Relaxed structures: Li2SrTa2O7

Superlattices of Li2SrTa2O7 and Li2SrNb2O7 were built with (001) interfaces. Each has n planes of Ta and then n of Nb, and n was varied. Each stands free: its atoms and lattice relaxed, so the two kinds of layer share one in-plane lattice. The two pure crystals are given unstrained, in the same structure.

Li2SrTa2O7 (I4/mmm), relaxed in LDA (VASP):
{"group": "I4/mmm", "cell": {"a": 3.923, "c": 17.861}, "sites": [["Li", "4d", 0, 0.5, 0.25], ["O", "2b", 0, 0, 0.5], ["O", "4e", 0, 0, 0.2792], ["O", "8g", 0, 0.5, 0.1046], ["Sr", "2a", 0, 0, 0], ["Ta", "4e", 0, 0, 0.3842]]}

Li2SrTa2O7 (I4/mmm), relaxed in AM05 (SIESTA):
{"group": "I4/mmm", "cell": {"a": 3.952, "c": 18.286}, "sites": [["Li", "4d", 0, 0.5, 0.25], ["O", "2b", 0, 0, 0.5], ["O", "4e", 0, 0, 0.2831], ["O", "8g", 0, 0.5, 0.1038], ["Sr", "2a", 0, 0, 0], ["Ta", "4e", 0, 0, 0.3858]]}

Li2SrTaNbO7 (I4mm), 1 + 1 superlattice, relaxed in PBE (Quantum ESPRESSO):
{"group": "I4mm", "cell": {"a": 3.978, "c": 18.39}, "sites": [["Li", "4b", 0, 0.5, 0.2492], ["Nb", "2a", 0, 0, 0.3848], ["O", "2a", 0, 0, 0.283], ["O", "2a", 0, 0, 0.5006], ["O", "2a", 0, 0, 0.7179], ["O", "4b", 0, 0.5, 0.1048], ["O", "4b", 0, 0.5, 0.3959], ["Sr", "2a", 0, 0, 0.9993], ["Ta", "2a", 0, 0, 0.6144]]}

Li2SrTaNbO7 (I4mm), 1 + 1 superlattice, relaxed in LDA (VASP):
{"group": "I4mm", "cell": {"a": 3.937, "c": 17.812}, "sites": [["Li", "4b", 0, 0.5, 0.2467], ["Nb", "2a", 0, 0, 0.3829], ["O", "2a", 0, 0, 0.2777], ["O", "2a", 0, 0, 0.5016], ["O", "2a", 0, 0, 0.7218], ["O", "4b", 0, 0.5, 0.1068], ["O", "4b", 0, 0.5, 0.3965], ["Sr", "2a", 0, 0, 0.0001], ["Ta", "2a", 0, 0, 0.6159]]}

Li2SrTaNbO7 (I4mm), 1 + 1 superlattice, relaxed in AM05 (SIESTA):
{"group": "I4mm", "cell": {"a": 3.957, "c": 18.223}, "sites": [["Li", "4b", 0, 0.5, 0.2491], ["Nb", "2a", 0, 0, 0.3852], ["O", "2a", 0, 0, 0.2825], ["O", "2a", 0, 0, 0.5006], ["O", "2a", 0, 0, 0.7178], ["O", "4b", 0, 0.5, 0.1047], ["O", "4b", 0, 0.5, 0.3962], ["Sr", "2a", 0, 0, 0.9996], ["Ta", "2a", 0, 0, 0.6143]]}

Li2SrTaNbO7 (P4/mmm), 2 + 2 superlattice, relaxed in PBE (Quantum ESPRESSO):
{"group": "P4/mmm", "cell": {"a": 3.978, "c": 18.389}, "sites": [["Li", "4i", 0, 0.5, 0.251], ["Nb", "2g", 0, 0, 0.3852], ["O", "1b", 0, 0, 0.5], ["O", "1c", 0.5, 0.5, 0], ["O", "2g", 0, 0, 0.2829], ["O", "2h", 0.5, 0.5, 0.2178], ["O", "4i", 0, 0.5, 0.1043], ["O", "4i", 0, 0.5, 0.3955], ["Sr", "1a", 0, 0, 0], ["Sr", "1d", 0.5, 0.5, 0.5], ["Ta", "2h", 0.5, 0.5, 0.1148]]}

Li2SrTaNbO7 (P4/mmm), 2 + 2 superlattice, relaxed in LDA (VASP):
{"group": "P4/mmm", "cell": {"a": 3.937, "c": 17.808}, "sites": [["Li", "4i", 0, 0.5, 0.2494], ["Nb", "2g", 0, 0, 0.383], ["O", "1b", 0, 0, 0.5], ["O", "1c", 0.5, 0.5, 0], ["O", "2g", 0, 0, 0.277], ["O", "2h", 0.5, 0.5, 0.2211], ["O", "4i", 0, 0.5, 0.1048], ["O", "4i", 0, 0.5, 0.3948], ["Sr", "1a", 0, 0, 0], ["Sr", "1d", 0.5, 0.5, 0.5], ["Ta", "2h", 0.5, 0.5, 0.1158]]}

Li2SrTaNbO7 (P4/mmm), 2 + 2 superlattice, relaxed in AM05 (SIESTA):
{"group": "P4/mmm", "cell": {"a": 3.957, "c": 18.245}, "sites": [["Li", "4i", 0, 0.5, 0.2504], ["Nb", "2g", 0, 0, 0.3855], ["O", "1b", 0, 0, 0.5], ["O", "1c", 0.5, 0.5, 0], ["O", "2g", 0, 0, 0.2826], ["O", "2h", 0.5, 0.5, 0.2173], ["O", "4i", 0, 0.5, 0.1039], ["O", "4i", 0, 0.5, 0.3958], ["Sr", "1a", 0, 0, 0], ["Sr", "1d", 0.5, 0.5, 0.5], ["Ta", "2h", 0.5, 0.5, 0.1143]]}

Li2SrNb2O7 (I4/mmm), unstable to distortion according to a learned potential, relaxed in PBE (Quantum ESPRESSO):
{"group": "I4/mmm", "cell": {"a": 3.98, "c": 18.306}, "sites": [["Li", "4d", 0, 0.5, 0.25], ["Nb", "4e", 0, 0, 0.3848], ["O", "2b", 0, 0, 0.5], ["O", "4e", 0, 0, 0.282], ["O", "8g", 0, 0.5, 0.105], ["Sr", "2a", 0, 0, 0]]}

Li2SrNb2O7 (I4/mmm), unstable to distortion according to a learned potential, relaxed in LDA (VASP):
{"group": "I4/mmm", "cell": {"a": 3.954, "c": 17.733}, "sites": [["Li", "4d", 0, 0.5, 0.25], ["Nb", "4e", 0, 0, 0.3829], ["O", "2b", 0, 0, 0.5], ["O", "4e", 0, 0, 0.2766], ["O", "8g", 0, 0.5, 0.1056], ["Sr", "2a", 0, 0, 0]]}

Li2SrNb2O7 (I4/mmm), unstable to distortion according to a learned potential, relaxed in AM05 (SIESTA):
{"group": "I4/mmm", "cell": {"a": 3.963, "c": 18.167}, "sites": [["Li", "4d", 0, 0.5, 0.25], ["Nb", "4e", 0, 0, 0.3852], ["O", "2b", 0, 0, 0.5], ["O", "4e", 0, 0, 0.2818], ["O", "8g", 0, 0.5, 0.1046], ["Sr", "2a", 0, 0, 0]]}
